Relaxed structures: Na3Mn2SbO6

In Na3Mn2SbO6, one Mn atom in 6 was replaced by Zn or Pb. All runs used one cell of 36 atoms, in which the atoms and the lattice relaxed.

Na3Mn2SbO6 (C2/m), spin-polarized, relaxed in r2SCAN+rVV10:
{"group": "C2/m", "cell": {"a": 5.471, "b": 9.442, "c": 5.65, "beta": 109.1}, "sites": [["Mn", "4h", 0, 0.1661, 0.5], ["Na", "2a", 0, 0, 0], ["Na", "4g", 0, 0.3274, 0], ["O", "4i", 0.2361, 0.5, 0.2924], ["O", "8j", 0.2234, 0.3463, 0.7108], ["Sb", "2d", 0, 0.5, 0.5]]}

Zn substituting for Mn in Na3Mn2SbO6 (C2/m), 1 in 6, spin-polarized, relaxed in HSE06:
36
Lattice="-0.8821 -4.7237 -5.3942 -0.8821 4.7237 -5.3942 7.3285 0 -5.3972" pbc="T T T"
O 3.549 0.012 -14.589
Mn 4.625 -1.563 -13.49
Mn 4.638 1.571 -13.487
O 5.707 -0.007 -12.384
Na 3.71 -3.105 -10.79
Na 3.71 0.005 -10.79
Na 3.71 3.118 -10.79
O 1.924 -3.268 -9.205
O -0.775 -1.479 -9.205
O 4.712 -1.433 -9.221
O 1.712 -0.007 -9.196
O -0.782 1.422 -9.216
O 4.698 1.448 -9.22
O 1.949 3.283 -9.216
Sb 2.76 -4.711 -8.091
Mn 2.794 -1.563 -8.091
Sb 0.045 -0.025 -8.092
Sb 5.541 0.013 -8.096
Mn 2.782 1.571 -8.094
Mn 0.045 3.138 -8.092
O 3.603 -3.275 -6.967
O 0.866 -1.479 -6.979
O 6.352 -1.44 -6.97
O 3.87 0.012 -6.991
O 0.873 1.422 -6.967
O 6.377 1.456 -6.981
O 3.589 3.291 -6.965
Na 1.844 -3.111 -5.403
Na -0.878 -1.626 -5.404
Na 1.834 0 -5.379
Na -0.872 1.612 -5.386
Na 1.851 3.098 -5.386
O -0.112 0.023 -3.789
Zn 0.927 1.571 -2.698
O 1.966 0.023 -1.606
Na 0.021 0 -0.017

Zn substituting for Mn in Na3Mn2SbO6 (C2/m), 1 in 6, spin-polarized, relaxed in PBEsol:
36
Lattice="-0.8836 -4.7103 -5.3847 -0.8836 4.7103 -5.3847 7.3047 0 -5.3818" pbc="T T T"
O 3.554 0.015 -14.568
Mn 4.587 -1.548 -13.461
Mn 4.615 1.565 -13.456
O 5.657 -0.005 -12.347
Na 3.692 -3.08 -10.767
Na 3.692 0.005 -10.767
Na 3.692 3.096 -10.767
O 1.907 -3.231 -9.193
O -0.801 -1.492 -9.193
O 4.682 -1.45 -9.203
O 1.726 -0.005 -9.188
O -0.799 1.438 -9.203
O 4.666 1.465 -9.203
O 1.928 3.251 -9.203
Sb 2.742 -4.695 -8.074
Mn 2.797 -1.548 -8.074
Sb 0.039 -0.03 -8.077
Sb 5.525 0.015 -8.076
Mn 2.768 1.565 -8.079
Mn 0.039 3.112 -8.077
O 0.88 -1.492 -6.96
O 3.83 0.015 -6.967
O 0.878 1.438 -6.95
O 6.36 1.479 -6.958
O 3.601 -3.245 -6.947
O 6.339 -1.459 -6.947
O 3.585 3.261 -6.947
Na 1.837 -3.092 -5.391
Na -0.877 -1.631 -5.392
Na 1.832 -0.001 -5.371
Na -0.875 1.619 -5.377
Na 1.84 3.079 -5.376
O -0.087 0.012 -3.792
Zn 0.923 1.566 -2.692
O 1.933 0.012 -1.592
Na 0.014 -0.001 -0.013

Zn substituting for Mn in Na3Mn2SbO6 (C2/m), 1 in 6, spin-polarized, relaxed in r2SCAN:
36
Lattice="-0.8842 -4.7196 -5.3669 -0.8842 4.7196 -5.3669 7.3194 0 -5.3655" pbc="T T T"
O 3.547 0.013 -14.524
Mn 4.61 -1.558 -13.418
Mn 4.626 1.568 -13.414
O 5.686 -0.007 -12.305
Na 3.701 -3.087 -10.733
Na 3.701 0.005 -10.733
Na 3.701 3.103 -10.733
O 1.912 -3.255 -9.165
O -0.787 -1.487 -9.165
O 4.699 -1.439 -9.179
O 1.715 -0.007 -9.161
O -0.792 1.429 -9.177
O 4.685 1.456 -9.178
O 1.938 3.272 -9.176
Sb 0.041 -0.027 -8.05
Sb 5.534 0.014 -8.051
Mn 2.775 1.568 -8.052
Mn 0.041 3.131 -8.05
Sb 2.752 -4.706 -8.048
Mn 2.792 -1.558 -8.048
O 3.601 -3.264 -6.921
O 0.869 -1.487 -6.935
O 6.347 -1.448 -6.923
O 3.854 0.013 -6.941
O 0.874 1.429 -6.924
O 6.374 1.465 -6.934
O 3.587 3.28 -6.92
Na 1.84 -3.097 -5.374
Na -0.878 -1.637 -5.375
Na 1.832 -0.001 -5.352
Na -0.874 1.622 -5.359
Na 1.844 3.083 -5.358
O -0.102 0.022 -3.781
Zn 0.925 1.569 -2.683
O 1.952 0.022 -1.586
Na 0.018 -0.001 -0.014

Zn substituting for Mn in Na3Mn2SbO6 (C2/m), 1 in 6, spin-polarized, relaxed in r2SCAN+rVV10:
36
Lattice="-0.8834 -4.7052 -5.3368 -0.8834 4.7052 -5.3368 7.2933 0 -5.3323" pbc="T T T"
O 3.533 0.014 -14.449
Mn 4.589 -1.552 -13.339
Mn 4.606 1.563 -13.336
O 5.66 -0.007 -12.224
Na 3.684 -3.071 -10.671
Na 3.684 0.005 -10.671
Na 3.684 3.087 -10.671
O 1.9 -3.242 -9.118
O -0.79 -1.485 -9.119
O 4.678 -1.437 -9.13
O 1.709 -0.007 -9.117
O -0.795 1.427 -9.13
O 4.664 1.454 -9.129
O 1.927 3.259 -9.129
Sb 2.739 -4.691 -8.002
Mn 2.78 -1.552 -8.002
Sb 0.038 -0.027 -8.004
Sb 5.513 0.014 -8.003
Mn 2.763 1.563 -8.006
Mn 0.038 3.122 -8.004
O 3.588 -3.252 -6.875
O 0.865 -1.485 -6.89
O 6.325 -1.446 -6.875
O 3.836 0.014 -6.892
O 0.87 1.427 -6.879
O 6.352 1.463 -6.887
O 3.574 3.268 -6.874
Na 1.832 -3.083 -5.342
Na -0.876 -1.636 -5.343
Na 1.826 -0.002 -5.323
Na -0.873 1.623 -5.33
Na 1.834 3.069 -5.329
Na -0.868 4.704 -5.349
O -0.1 0.021 -3.767
Zn 0.921 1.563 -2.668
O 1.942 0.021 -1.568

Pb substituting for Mn in Na3Mn2SbO6 (C2/m), 1 in 6, spin-polarized, relaxed in HSE06:
36
Lattice="-0.8826 -4.8272 -5.4259 -0.8826 4.8272 -5.4259 7.5333 0 -5.462" pbc="T T T"
O 3.761 -0.036 -14.677
Mn 4.804 -1.607 -13.591
Mn 4.804 1.61 -13.585
O 5.925 0.03 -12.512
Na 3.845 -3.183 -10.876
Na 1.061 -1.617 -10.864
Na 6.63 -1.617 -10.888
Na 3.845 -0.015 -10.876
Na 6.608 1.627 -10.911
Na 3.845 3.158 -10.876
Na 1.082 1.627 -10.841
O 2.219 -3.4 -9.328
O 4.78 -1.501 -9.274
O -0.814 -1.286 -9.32
O 4.833 1.433 -9.292
O -0.753 1.539 -9.263
O 2.096 3.354 -9.295
O 1.766 0.03 -9.24
Mn 2.887 -1.607 -8.161
Sb 5.608 -0.046 -8.161
Mn 2.887 1.61 -8.167
Sb 2.965 4.781 -8.165
Sb 0.079 0.086 -8.145
Mn 0.079 3.217 -8.145
O 3.93 -0.036 -7.075
O 3.794 3.326 -7.052
O 3.741 -3.394 -7.034
O 6.477 -1.473 -7.031
O 0.972 -1.286 -6.97
O 6.354 1.428 -6.998
O 0.91 1.539 -7.027
O 1.325 4.686 -7.027
Na 2.05 0.022 -5.488
Na 7.406 0.022 -5.412
O -0.285 -0.141 -3.836
Pb 0.961 1.601 -2.719

Pb substituting for Mn in Na3Mn2SbO6 (C2/m), 1 in 6, spin-polarized, relaxed in PBEsol:
36
Lattice="-0.882 -4.8092 -5.4167 -0.882 4.8092 -5.4167 7.5096 0 -5.4497" pbc="T T T"
O 3.769 -0.032 -14.652
Mn 4.774 -1.592 -13.569
Mn 4.786 1.602 -13.557
O 5.878 0.032 -12.481
Na 3.83 -3.162 -10.855
Na 6.596 -1.633 -10.875
Na 3.83 -0.016 -10.855
Na 6.587 1.646 -10.888
Na 3.83 3.132 -10.855
O 2.209 -3.355 -9.316
O 4.752 -1.523 -9.257
O -0.839 -1.297 -9.313
O 4.806 1.449 -9.282
O -0.767 1.555 -9.25
O 2.076 3.32 -9.282
O 1.783 0.032 -9.23
Mn 2.875 1.602 -8.153
Mn 2.887 -1.592 -8.142
Sb 5.594 -0.045 -8.149
Sb 0.076 0.083 -8.131
Mn 0.076 3.193 -8.131
Sb 2.949 4.764 -8.145
O 3.892 -0.032 -7.058
O 3.737 -3.361 -7.012
O 6.466 -1.489 -7.012
O 6.334 1.454 -6.978
O 0.918 1.555 -7.011
O 3.791 3.286 -7.037
O 1.292 4.648 -6.997
O 0.99 -1.297 -6.948
Na 2.025 0.026 -5.461
Na 1.956 -3.163 -5.406
Na 7.4 0.026 -5.416
Na 1.947 3.176 -5.419
O -0.259 -0.161 -3.847
Pb 0.958 1.595 -2.714

Pb substituting for Mn in Na3Mn2SbO6 (C2/m), 1 in 6, spin-polarized, relaxed in r2SCAN:
36
Lattice="-0.883 -4.8224 -5.3955 -0.883 4.8224 -5.3955 7.5298 0 -5.4303" pbc="T T T"
O 3.766 -0.036 -14.604
Mn 4.8 -1.603 -13.517
Mn 4.801 1.607 -13.509
O 5.911 0.03 -12.432
Na 3.843 -3.17 -10.814
Na 6.618 -1.635 -10.833
Na 3.843 -0.016 -10.814
Na 1.079 1.646 -10.782
Na 6.606 1.646 -10.846
Na 3.843 3.14 -10.814
O 2.219 -3.384 -9.283
O -0.823 -1.29 -9.28
O 4.772 -1.511 -9.229
O 1.774 0.03 -9.196
O 4.824 1.441 -9.249
O -0.759 1.546 -9.221
O 2.087 3.343 -9.249
Mn 2.885 -1.603 -8.111
Sb 5.605 -0.047 -8.117
Sb 0.078 0.087 -8.099
Mn 2.884 1.607 -8.12
Sb 2.963 4.776 -8.116
O 3.745 -3.381 -6.984
O 6.481 -1.479 -6.984
O 3.92 -0.036 -7.024
O 0.914 1.546 -6.977
O 3.796 3.311 -7.004
O 1.318 4.673 -6.97
O 0.979 -1.29 -6.919
O 6.349 1.438 -6.95
Na 2.041 0.026 -5.447
Na 7.41 0.026 -5.39
Na 1.95 3.187 -5.4
O -0.28 -0.149 -3.833
Mn 0.961 -1.608 -2.704
Pb 0.961 1.598 -2.704

Pb substituting for Mn in Na3Mn2SbO6 (C2/m), 1 in 6, spin-polarized, relaxed in r2SCAN+rVV10:
36
Lattice="-0.8834 -4.8068 -5.3626 -0.8834 4.8068 -5.3626 7.4996 0 -5.3917" pbc="T T T"
O 3.744 -0.035 -14.52
Mn 4.775 -1.598 -13.433
Mn 4.776 1.6 -13.425
O 5.877 0.029 -12.345
Na 6.583 -1.64 -10.766
Na 6.577 1.649 -10.774
Na 3.822 -3.157 -10.745
Na 3.822 -0.016 -10.745
Na 3.822 3.126 -10.745
O 2.204 -3.369 -9.228
O 4.749 -1.51 -9.176
O -0.827 -1.289 -9.23
O 4.799 1.441 -9.194
O -0.764 1.542 -9.172
O 2.067 3.331 -9.192
O 1.767 0.029 -9.145
Mn 2.869 -1.598 -8.056
Sb 5.581 -0.046 -8.066
Mn 2.868 1.6 -8.064
Sb 2.946 4.761 -8.061
Sb 0.072 0.085 -8.049
O 3.9 -0.035 -6.969
O 3.778 3.297 -6.95
O 3.729 -3.366 -6.932
O 6.46 -1.476 -6.934
O 0.971 -1.289 -6.868
O 6.323 1.438 -6.899
O 0.908 1.542 -6.926
O 1.305 4.659 -6.912
Na 1.95 -3.158 -5.353
Na 2.02 0.028 -5.404
Na 7.391 0.028 -5.36
Na 1.945 3.167 -5.361
O -0.278 -0.148 -3.823
Mn 0.955 -1.6 -2.686
Pb 0.955 1.592 -2.686
